Y3ScIn4B4N12 (P3m1)

This crystal was derived from ScInAlN3 (P3m1; itself made from ScN by substitution) by replacing 75% of the Sc by Y in an ordered pattern, then replacing Al by B.

Our DFT code relaxed the cell in PBEsol, with our DFT code's soft PAW datasets, plane waves to 420 eV, Gaussian smearing of 0.02 eV. That geometry also served for the hybrid HSE06 (our DFT code). A copy was also relaxed with the machine-learned potential PET-MAD-S 1.6.

Computing times, on virtual CPUs of a shared Intel Xeon (Granite Rapids) server
Method | k-points | One run
PBEsol (our DFT code) | 4×4×3 | 84 s on 1 CPU
LAK (VASP) | 4×4×3 | not given
HSE06 (our DFT code) | 2×2×2 | 2.6 min on 1 CPU
PET-MAD-S 1.6 | n/a | under 1 s on 1 CPU
One run is the wall time to compute the 24-atom cell from scratch, at fixed geometry with those k-points, plus any analysis of its bands, orbitals and charges, which differs between methods.

An atom moved by 1.5 Å as the cell relaxed, so its bonds may not be those that it was built with.

data_Y3ScIn4B4N12
_symmetry_space_group_name_H-M 'P3m1'
_symmetry_Int_Tables_number 156
_cell_length_a 6.617
_cell_length_b 6.617
_cell_length_c 7.864
_cell_angle_alpha 90
_cell_angle_beta 90
_cell_angle_gamma 120
loop_
_atom_site_label
_atom_site_fract_x
_atom_site_fract_y
_atom_site_fract_z
N1 0.266 0.133 0.1513
N2 0.3333 0.6667 0.1421
N3 0.1627 0.3253 0.48
N4 0.6667 0.3333 0.4558
N5 0.5351 0.0701 0.8191
N6 0 0 0.9248
B1 0.0932 0.1865 0.0639
B2 0.6667 0.3333 0.8581
Y1 0.0061 0.503 0.3053
Sc1 0 0 0.3635
In1 0.3381 0.169 0.6416
In2 0.3333 0.6667 0.8718

Band gap (eV): PBEsol gives 0.31, HSE06 gives 1.18
Formation energy (eV/atom): PBEsol gives −0.465, PET-MAD-S 1.6 gives −0.564
Volume per atom (Å³): PBEsol gives 12.42, PET-MAD-S 1.6 gives 12.47
Bulk modulus (GPa): PBEsol gives 86, PET-MAD-S 1.6 gives 88

In PBEsol the gap is nearly direct; the valence edge is mainly N p.

At 0 K, PBEsol finds no imaginary vibration at the zone centre.